Relaxed structures: ZrS

The outermost plane of S on both faces of a (110) film of ZrS was replaced by O, P or Te. The film has 12 atoms in its cell. They relaxed, at the in-plane lattice that an earlier step gave it.

A (110) film of ZrS, about 8 Å thick, relaxed in PBE (GPAW):
12
Lattice="5.542 0 0 0 5.1014 0 0 0 18.1008" pbc="T T F"
S 4.056 1.275 6.274
S 1.486 3.826 6.274
Zr 1.094 1.275 6.719
Zr 4.448 3.826 6.719
S 1.778 1.275 9.05
Zr 4.409 1.275 9.05
Zr 1.133 3.826 9.05
S 3.764 3.826 9.05
Zr 1.094 1.275 11.382
Zr 4.448 3.826 11.382
S 4.056 1.275 11.827
S 1.486 3.826 11.827

A (110) film of ZrS, about 8 Å thick, with O for the outermost S, relaxed in PBE (GPAW):
12
Lattice="5.542 0 0 0 5.1014 0 0 0 18.5727" pbc="T T F"
O 4.53 1.275 6.865
O 1.012 3.826 6.865
Zr 0.999 1.275 7.062
Zr 4.543 3.826 7.062
S 1.956 1.275 9.286
Zr 4.562 1.275 9.286
Zr 0.98 3.826 9.286
S 3.586 3.826 9.286
Zr 0.999 1.275 11.51
Zr 4.543 3.826 11.51
O 4.53 1.275 11.708
O 1.012 3.826 11.708

A (110) film of ZrS, about 8 Å thick, with P for the outermost S, relaxed in PBE (GPAW):
12
Lattice="5.542 0 0 0 5.1014 0 0 0 18.5727" pbc="T T F"
P 4.158 1.275 6.487
P 1.384 3.826 6.487
Zr 1.308 1.275 6.881
Zr 4.234 3.826 6.881
S 1.632 1.275 9.286
Zr 4.463 1.275 9.286
Zr 1.079 3.826 9.286
S 3.91 3.826 9.286
Zr 1.308 1.275 11.691
Zr 4.234 3.826 11.691
P 4.158 1.275 12.086
P 1.384 3.826 12.086

A (110) film of ZrS, about 8 Å thick, with Te for the outermost S, relaxed in PBE (GPAW):
12
Lattice="5.542 0 0 0 5.1014 0 0 0 18.5727" pbc="T T F"
Te 4.038 1.275 5.735
Te 1.504 3.826 5.735
Zr 1.201 1.275 6.94
Zr 4.341 3.826 6.94
S 1.801 1.275 9.286
Zr 4.439 1.275 9.286
Zr 1.103 3.826 9.286
S 3.741 3.826 9.286
Zr 1.201 1.275 11.632
Zr 4.341 3.826 11.632
Te 4.038 1.275 12.838
Te 1.504 3.826 12.838
